Ba2IrNiCd4 (Amm2)

Ba2IrNiCd4 was derived from Ba2IrCuAl4 (Amm2) by replacing Al by Cd, then replacing Cu by Ni.

Method
We optimised the atoms and lattice with plane-wave PBEsol in VASP, keeping the symmetry. For comparison we relaxed it with the machine-learned potential SevenNet-l3i5.

Computing times, on virtual CPUs of a shared AMD EPYC server
Method | k-points | One run
PBEsol (VASP) | 5×9×9 | not given
r2SCAN (VASP) | 5×9×9 | not given
SevenNet-l3i5 | n/a | under 1 s on 1 CPU
PBEsol+DMFT (w2dynamics) | 8×8×4 | 18 min on 8 CPUs
One run is the wall time to compute the 8-atom cell from scratch, at fixed geometry with those k-points, plus any analysis of its bands, orbitals and charges, which differs between methods. DMFT's k-points and times are for primitive cells, which can have fewer atoms, and one run covers its bands and all the iterations of its loop.

The properties listed below are for a state with no moment on Ni. The density of states is a broadened average over interpolated bands, and can be 20% or more from the value at the Fermi level itself.

Structure
data_Ba2IrNiCd4
_symmetry_space_group_name_H-M 'Amm2'
_symmetry_Int_Tables_number 38
_cell_length_a 8.029
_cell_length_b 4.401
_cell_length_c 11.017
_cell_angle_alpha 90
_cell_angle_beta 90
_cell_angle_gamma 90
loop_
_atom_site_label
_atom_site_fract_x
_atom_site_fract_y
_atom_site_fract_z
Cd1 0.1971 0 0.7093
Cd2 0.3144 0 0.3764
Ni1 0.5 0 0.8209
Ba1 0 0 0.99
Ba2 0.5 0 0.0944
Ir1 0 0 0.2668

Properties
Method | Formation energy (eV/atom) | Volume per atom (Å³) | Bulk modulus (GPa) | Density of states at E_F (states/eV per atom)
PBEsol | −0.169 | 24.33 | n/a | 0.55
SevenNet-l3i5 | −0.199 | 26.45 | 34 | n/a

It has no band gap in PBEsol. Dynamical mean-field theory (PBEsol+DMFT in w2dynamics; U = 8.5 eV and J = 0.93 eV on Ni d) describes the paramagnet at 600 K. Such results depend on U and J. The paramagnet is a Fermi liquid. It has a mass enhancement of 1.1 and no large unscreened d moment.

Stability
At 0 K, SevenNet-l3i5 finds no imaginary vibration in a supercell of 64 atoms.